Orthorhombic Ba2Pt2RhAuB4 from first principles

Ba2Pt2RhAuB4 was modelled from BaIrRhB2 (I-4m2) by replacing 50% of the Rh by Co in an ordered pattern, then replacing Co by Au, then replacing Ir by Pt.

Method
We optimised the atoms and lattice with plane-wave r2SCAN in our DFT code, keeping the symmetry. For comparison we relaxed it with the hybrid HSE06 (our DFT code), PBEsol (our DFT code) and the machine-learned potential PET-OMat-S.

Computing times, on virtual CPUs of a shared AMD EPYC server
Method | k-points | One run
r2SCAN (our DFT code) | 6×6×6 | 2.4 min on 1 CPU
r2SCAN (VASP) | 6×6×6 | not given
PBEsol (our DFT code) | 6×6×6 | 78 s on 1 CPU
r2SCAN (our DFT code, second run) | 6×6×6 | 72 s on 1 CPU
HSE06 (our DFT code) | 6×6×6 | 1.7 min on 6 CPUs
PET-OMat-S | n/a | under 1 s on 1 CPU
PBEsol+DMFT (w2dynamics) | 8×6×8 | not given
One run is the wall time to compute the 10-atom cell from scratch, at fixed geometry with those k-points, plus any analysis of its bands, orbitals and charges, which differs between methods. DMFT's k-points and times are for primitive cells, which can have fewer atoms, and one run covers its bands and all the iterations of its loop.

HSE06 tends to make a metal's bands too wide and its moments too large, so a GGA is often nearer to measurement. The density of states is a broadened average over interpolated bands, and can be 20% or more from the value at the Fermi level itself.

Properties
Property | r2SCAN | HSE06 | PBEsol | PET-OMat-S
Formation energy (eV/atom) | −0.301 | −0.267 | −0.246 | −0.213
Volume per atom (Å³) | 17.97 | 17.84 | 17.38 | 18.44
Bulk modulus (GPa) | n/a | 87 | 90 | 89
Density of states at E_F (states/eV per atom) | 0.31 | 0.25 | 0.33 | n/a
Shear modulus (GPa) | n/a | 48 | 48 | 42
Debye temperature from elasticity (K) | n/a | 287 | 285 | 271
Highest phonon at Γ (cm⁻¹) | 577 | 597 | 574 | 637

It has no band gap in r2SCAN. It has none in HSE06 either. Dynamical mean-field theory (PBEsol+DMFT in w2dynamics; U = 4.5 eV and J = 0.67 eV on Rh d) describes the paramagnet at 600 K. Such results depend on U and J. The paramagnet is a Fermi liquid. It has a mass enhancement of 1.0 and no large unscreened d moment.

Stability
At 0 K, r2SCAN finds no imaginary vibration at the zone centre.

Structure
data_Ba2Pt2RhAuB4
_symmetry_space_group_name_H-M 'C222'
_symmetry_Int_Tables_number 21
_cell_length_a 5.484
_cell_length_b 11.948
_cell_length_c 5.486
_cell_angle_alpha 90
_cell_angle_beta 90
_cell_angle_gamma 90
loop_
_atom_site_label
_atom_site_fract_x
_atom_site_fract_y
_atom_site_fract_z
B1 0.2359 0.0855 0.2358
Au1 0 0.5 0.5
Rh1 0 0 0
Ba1 0.25 0.25 0.7494
Pt1 0 0 0.5
Pt2 0 0.5 0